Relaxed structures: TaNi3

Films of TaNi3 were cut with (0001) or (10-10) faces. Each has the bulk's composition, and bare surfaces. The in-plane lattice was held at the bulk's, and all atoms relaxed.

The (0001) surface of TaNi3 (P63/mmc), 8.5 Å film, relaxed in r2SCAN:
16
Lattice="5.0882 0 0 -2.5441 4.4065 0 0 0 19.3894" pbc="T T F"
Ni 0 1.466 6.544
Ni -1.275 3.674 6.544
Ni 1.275 3.674 6.544
Ta 2.544 1.469 6.593
Ni 1.244 0.718 8.643
Ni 3.844 0.718 8.643
Ta 0 2.938 8.57
Ni 2.544 2.97 8.643
Ni 0 1.437 10.746
Ni -1.3 3.688 10.746
Ni 1.3 3.688 10.746
Ta 2.544 1.469 10.82
Ni 1.269 0.733 12.845
Ni 3.819 0.733 12.845
Ta 0 2.938 12.796
Ni 2.544 2.941 12.845

The (0001) surface of TaNi3 (P63/mmc), 8.5 Å film, relaxed in PBEsol:
16
Lattice="5.0741 0 0 -2.5371 4.3943 0 0 0 19.3894" pbc="T T F"
Ni 0 1.461 6.553
Ta 2.537 1.465 6.6
Ni -1.272 3.664 6.553
Ni 1.272 3.664 6.553
Ni 1.242 0.717 8.647
Ni 3.832 0.717 8.647
Ta 0 2.93 8.573
Ni 2.537 2.96 8.647
Ni 0 1.434 10.742
Ni -1.295 3.677 10.742
Ni 1.295 3.677 10.742
Ta 2.537 1.465 10.816
Ni 1.265 0.731 12.836
Ni 3.809 0.731 12.836
Ta 0 2.93 12.789
Ni 2.537 2.933 12.836

The (0001) surface of TaNi3 (P63/mmc), 8.5 Å film, relaxed in r2SCAN+rVV10:
16
Lattice="5.0729 0 0 -2.5365 4.3933 0 0 0 19.3894" pbc="T T F"
Ni 0 1.46 6.554
Ta 2.536 1.464 6.595
Ni -1.272 3.663 6.554
Ni 1.272 3.663 6.554
Ni 1.24 0.716 8.646
Ni 3.833 0.716 8.646
Ta 0 2.929 8.577
Ni 2.536 2.962 8.646
Ni 0 1.432 10.743
Ni -1.297 3.677 10.743
Ni 1.297 3.677 10.743
Ta 2.536 1.464 10.812
Ni 1.264 0.73 12.836
Ni 3.809 0.73 12.836
Ta 0 2.929 12.795
Ni 2.536 2.933 12.836

The (10-10) surface of TaNi3 (P63/mmc), 8.8 Å film, relaxed in r2SCAN:
16
Lattice="5.0882 0 0 0 4.2743 0 0 0 20.3259" pbc="T T F"
Ta 0 1.069 6.666
Ni 2.544 1.069 6.689
Ni 1.338 3.206 7.175
Ni 3.75 3.206 7.175
Ni 1.3 1.069 8.746
Ni 3.788 1.069 8.746
Ta 0 3.206 9.294
Ni 2.544 3.206 9.393
Ni 0 1.069 10.932
Ta 2.544 1.069 11.032
Ni 1.244 3.206 11.58
Ni 3.844 3.206 11.58
Ni 1.206 1.069 13.151
Ni 3.882 1.069 13.151
Ni 0 3.206 13.636
Ta 2.544 3.206 13.66

The (10-10) surface of TaNi3 (P63/mmc), 8.8 Å film, relaxed in PBEsol:
16
Lattice="5.0741 0 0 0 4.2622 0 0 0 20.3259" pbc="T T F"
Ta 0 1.066 6.67
Ni 2.537 1.066 6.693
Ni 1.331 3.197 7.184
Ni 3.743 3.197 7.184
Ni 1.295 1.066 8.747
Ni 3.779 1.066 8.747
Ta 0 3.197 9.303
Ni 2.537 3.197 9.398
Ni 0 1.066 10.928
Ta 2.537 1.066 11.023
Ni 1.242 3.197 11.578
Ni 3.832 3.197 11.578
Ni 1.206 1.066 13.142
Ni 3.868 1.066 13.142
Ni 0 3.197 13.633
Ta 2.537 3.197 13.656

The (10-10) surface of TaNi3 (P63/mmc), 8.8 Å film, relaxed in r2SCAN+rVV10:
16
Lattice="5.0729 0 0 0 4.2599 0 0 0 20.3259" pbc="T T F"
Ta 0 1.065 6.667
Ni 2.536 1.065 6.694
Ni 1.335 3.195 7.184
Ni 3.738 3.195 7.184
Ni 1.297 1.065 8.747
Ni 3.776 1.065 8.747
Ta 0 3.195 9.3
Ni 2.536 3.195 9.396
Ni 0 1.065 10.93
Ta 2.536 1.065 11.026
Ni 1.24 3.195 11.579
Ni 3.833 3.195 11.579
Ni 1.202 1.065 13.142
Ni 3.871 1.065 13.142
Ni 0 3.195 13.632
Ta 2.536 3.195 13.659
